Orthorhombic Ta3Pt5 from first principles

This crystal was modelled from Ta3Co5 (Cmmm) by replacing Co by Pt.

Method
Structure relaxed by PBEsol in the program VASP. Also run on that structure: the hybrid HSE06 (VASP). Relaxed separately: the machine-learned potential PET-OMat-S.

Computing times, on virtual CPUs of a shared Intel Xeon server
Method | k-points | One run
PBEsol (VASP) | 8×8×10 | 2.8 min on 2 CPUs
r2SCAN (VASP) | 8×8×10 | 2.6 min on 8 CPUs
v2-sregTM (VASP) | 8×8×10 | 3 min on 4 CPUs
HSE06 (VASP) | 6×6×8 | 27 min on 16 CPUs
PET-OMat-S | n/a | under 1 s on 1 CPU
One run is the wall time to compute the 8-atom cell from scratch, at fixed geometry with those k-points, plus any analysis of its bands, orbitals and charges, which differs between methods. HSE06 (VASP) takes its exact exchange from every second k-point along each axis.

Optical values are for the mean permittivity over polarisations, from direct transitions, broadened by 0.1 eV or more, and lack excitons, local fields and phonons. They have a k-mesh of their own (12×12×14), which can leave them a few per cent off. Free electrons have Gaussian fillings of 0.2 eV here, and an assumed damping of 0.1 eV. In tests on known metals, the reflectance of orange or red light was typically 5 points off, but up to 30 in coloured ones such as copper and gold. In tests on known crystals, the index and extinction at 193 nm were typically 0.1 off, and at times 0.6. HSE06 tends to make a metal's bands too wide and its moments too large, so a GGA is often nearer to measurement. The density of states is a broadened average over interpolated bands, and can be 20% or more from the value at the Fermi level itself.

Structure
The crystal is orthorhombic (Cmmm). Its primitive cell in POSCAR format:
Ta3Pt5
1.0
-3.9734 4.0313 0
3.9734 4.0313 0
0 0 -3.9199
Pt Ta
5 3
Direct
0.5 0.5 0
0 0.5 0
0.5 0 0
0.2442 0.2442 0.5
0.7558 0.7558 0.5
0 0 0
0.7443 0.2557 0.5
0.2557 0.7443 0.5

Properties
Formation energy (eV/atom): PBEsol gives −0.610, PET-OMat-S gives −0.602
Volume per atom (Å³): PBEsol gives 15.70, PET-OMat-S gives 16.24
Reflectance at 589 nm (%): PBEsol gives 58.8
Refractive index at 589 nm: PBEsol gives 3.75
Extinction coefficient at 193 nm: PBEsol gives 2.36
Bulk modulus (GPa): PET-OMat-S gives 234
Density of states at E_F (states/eV per atom): PBEsol gives 0.68, HSE06 gives 0.45

It has no band gap in PBEsol, and the states at the Fermi level are mainly Pt d and Ta d. It has none in HSE06 either. The force field EAM has no result, as it relaxes the crystal to another structure.

Stability
At 0 K, PET-OMat-S finds no imaginary vibration in a supercell of 64 atoms.